Tetragonal Na2Ge2Cl3Br3 from first principles

This crystal was derived from Cs2Pb2Cl3Br3 (P-4m2; itself made from CsPbBr3 by substitution) by replacing Pb by Ge, then replacing Cs by Rb, then replacing Rb by Na.

Method
VASP relaxed the cell in PBEsol, with PBE PAW potentials (Na_pv, Cl, Ge_d, Br), a 500 eV cutoff, Gaussian smearing of 0.02 eV. That geometry also served for MS2 (VASP) and PBE (GPAW). A copy was also relaxed with the machine-learned potential SevenNet-l3i5.

Computing times, on virtual CPUs of a shared server
Method | k-points | One run
PBEsol (VASP) | 5×5×3 | not given
PBE (GPAW) | 5×5×3 | 1.8 min on 2 CPUs
MS2 (VASP) | 5×5×3 | not given
SevenNet-l3i5 | n/a | under 1 s on 1 CPU
One run is the wall time to compute the 10-atom cell from scratch, at fixed geometry with those k-points, plus any analysis of its bands, orbitals and charges, which differs between methods.

A machine-learned potential finds that this structure, once disturbed, distorts and gains at least 135 meV per atom. The formation energy's elemental references include the Br2 molecule.

Structure
The crystal is tetragonal (P-4m2). Its primitive cell in extended XYZ format, in Å:
10
Lattice="-5.2574 0 0 0 -5.2574 0 0 0 10.5262" pbc="T T T"
Cl -2.629 0 2.486
Cl -2.629 -2.629 0
Cl 0 -2.629 8.041
Br 0 -2.629 2.517
Br -2.629 0 8.009
Br -2.629 -2.629 5.263
Na 0 0 0
Na 0 0 5.263
Ge -2.629 -2.629 2.53
Ge -2.629 -2.629 7.996

Ge has 3 Br at 2.63 to 2.73 and 3 Cl at 2.53 to 2.63 Å.

Properties
Method | Band gap (eV) | Formation energy (eV/atom) | Volume per atom (Å³)
PBEsol | 0.20 | −1.039 | 29.10
SevenNet-l3i5 | n/a | −1.015 | 30.81
MS2 | 0.38 | n/a | n/a
PBE | 0.28 | n/a | n/a

The PBEsol gap is so narrow that the bands may be crossed or inverted.

Stability
At 0 K, SevenNet-l3i5 finds it unstable, with imaginary vibration at the zone centre (down to 156i cm⁻¹).